Relaxed structures: Ba3CaGa3

One point defect at a time was put into Ba3CaGa3: Ca vacancy; Ga interstitial. The perfect cell has 42 atoms. Its lattice was held, and the atoms relaxed.

Ba3CaGa3 (P63/mmc), relaxed in r2SCAN:
{"group": "P6_3/mmc", "cell": {"a": 5.784, "c": 16.359}, "sites": [["Ba", "2b", 0, 0, 0.25], ["Ba", "4f", "1/3", "2/3", 0.6108], ["Ca", "2a", 0, 0, 0], ["Ga", "2c", "1/3", "2/3", 0.25], ["Ga", "4f", "1/3", "2/3", 0.098]]}

Ba3CaGa3 (P63/mmc), relaxed in PBEsol:
{"group": "P6_3/mmc", "cell": {"a": 5.66, "c": 16.017}, "sites": [["Ba", "2b", 0, 0, 0.25], ["Ba", "4f", "1/3", "2/3", 0.115], ["Ca", "2a", 0, 0, 0], ["Ga", "2d", "1/3", "2/3", 0.75], ["Ga", "4f", "1/3", "2/3", 0.593]]}

A neutral Ca vacancy in Ba3CaGa3 (P63/mmc), 42-atom cell, relaxed in r2SCAN:
{"group": "P-31m", "cell": {"a": 10.019, "c": 16.359}, "sites": [["Ba", "2e", 0, 0, 0.253], ["Ba", "4h", "1/3", "2/3", 0.2401], ["Ba", "6k", 0, 0.2925, 0.9066], ["Ba", "6k", 0, 0.3367, 0.616], ["Ca", "1b", 0, 0, 0.5], ["Ca", "2c", "1/3", "2/3", 0], ["Ca", "2d", "1/3", "2/3", 0.5], ["Ga", "6k", 0, 0.3282, 0.4094], ["Ga", "6k", 0, 0.3294, 0.258], ["Ga", "6k", 0, 0.3786, 0.1122]]}

A neutral Ca vacancy in Ba3CaGa3 (P63/mmc), 42-atom cell, relaxed in PBEsol:
{"group": "P-31m", "cell": {"a": 9.804, "c": 16.017}, "sites": [["Ba", "2e", 0, 0, 0.2549], ["Ba", "4h", "1/3", "2/3", 0.2403], ["Ba", "6k", 0, 0.2903, 0.9035], ["Ba", "6k", 0, 0.337, 0.6205], ["Ca", "1b", 0, 0, 0.5], ["Ca", "2c", "1/3", "2/3", 0], ["Ca", "2d", "1/3", "2/3", 0.5], ["Ga", "6k", 0, 0.3289, 0.2589], ["Ga", "6k", 0, 0.329, 0.4151], ["Ga", "6k", 0, 0.3799, 0.1091]]}

A neutral Ga interstitial in Ba3CaGa3 (P63/mmc), 42-atom cell, relaxed in r2SCAN:
43
Lattice="0 10.0186 0 -8.6763 -5.0093 0 0 0 16.3592" pbc="T T T"
Ca -8.549 -4.885 0.115
Ca -5.829 -0.174 0.115
Ga -8.644 -1.69 1.5
Ga -2.945 -1.658 1.622
Ga -5.822 3.378 1.622
Ba -2.912 1.7 1.746
Ba -0.037 6.68 1.746
Ba -5.773 6.672 2.261
Ga -8.629 -1.698 3.969
Ba -2.813 4.962 4.005
Ga -2.958 -1.696 4.104
Ba -0.104 -0.046 4.087
Ba -5.798 0.111 4.087
Ga -5.796 3.408 4.104
Ba -5.826 -3.317 5.866
Ba -8.671 1.687 6.372
Ba -2.905 1.655 6.372
Ga 0 3.339 6.449
Ga -5.781 3.396 6.579
Ga -2.94 8.316 6.579
Ca -3.087 5.12 7.946
Ca -5.759 -0.13 8.119
Ca -8.552 5.051 8.119
Ga -5.73 6.647 8.872
Ga -2.931 1.606 9.759
Ga -8.642 1.734 9.759
Ba -0.102 3.397 9.777
Ba -5.759 3.369 9.961
Ba -2.906 8.31 9.961
Ga -6.138 -3.136 11.156
Ba -2.845 4.981 12.104
Ga -2.885 1.647 12.238
Ga -8.654 1.673 12.238
Ba -5.779 0.004 12.31
Ba -0.002 10.01 12.31
Ga -5.474 6.499 13.332
Ba -8.645 -1.689 14.471
Ba -2.871 -1.615 14.632
Ba -5.822 3.292 14.632
Ga -2.88 1.731 14.717
Ga -0.048 6.636 14.717
Ga -5.874 -3.289 15.616
Ca -3.009 5.076 16.306

A neutral Ga interstitial in Ba3CaGa3 (P63/mmc), 42-atom cell, relaxed in PBEsol:
43
Lattice="0 9.8037 0 -8.4902 -4.9018 0 0 0 16.0169" pbc="T T T"
Ca -8.446 -4.858 0.085
Ca -5.677 -0.062 0.085
Ga -8.451 -1.658 1.373
Ga -2.881 -1.639 1.507
Ga -5.682 3.313 1.507
Ba -2.834 1.659 1.805
Ba -0.024 6.525 1.805
Ba -5.657 6.533 2.251
Ga -8.476 -1.643 3.877
Ba -2.787 4.876 3.914
Ga -2.863 -1.64 4.023
Ba -0.068 -0.025 4.003
Ba -5.673 0.07 4.003
Ga -5.672 3.298 4.023
Ba -5.696 -3.248 5.707
Ba -2.86 1.625 6.144
Ba -0.008 6.565 6.144
Ga -8.487 -1.637 6.39
Ga -2.893 -1.656 6.532
Ga -5.673 3.332 6.532
Ca -2.914 4.949 7.812
Ca -8.448 -4.875 7.961
Ca -5.664 -0.051 7.961
Ga -5.559 6.476 8.635
Ga -2.88 1.598 9.46
Ga -8.485 1.693 9.46
Ba -0.086 3.316 9.648
Ba -5.658 3.318 9.826
Ba -2.873 8.142 9.826
Ga -6.017 -3.063 10.912
Ba -2.765 4.863 11.825
Ga -8.462 1.632 11.982
Ga -2.815 1.609 11.982
Ba -5.648 0.011 12.063
Ba -0.005 9.785 12.063
Ga -5.313 6.334 13.078
Ba -8.452 -1.657 14.096
Ba -2.817 -1.604 14.25
Ba -5.68 3.24 14.25
Ga -2.816 1.668 14.504
Ga -0.023 6.505 14.504
Ga -5.807 -3.184 15.344
Ca -2.902 4.942 15.956
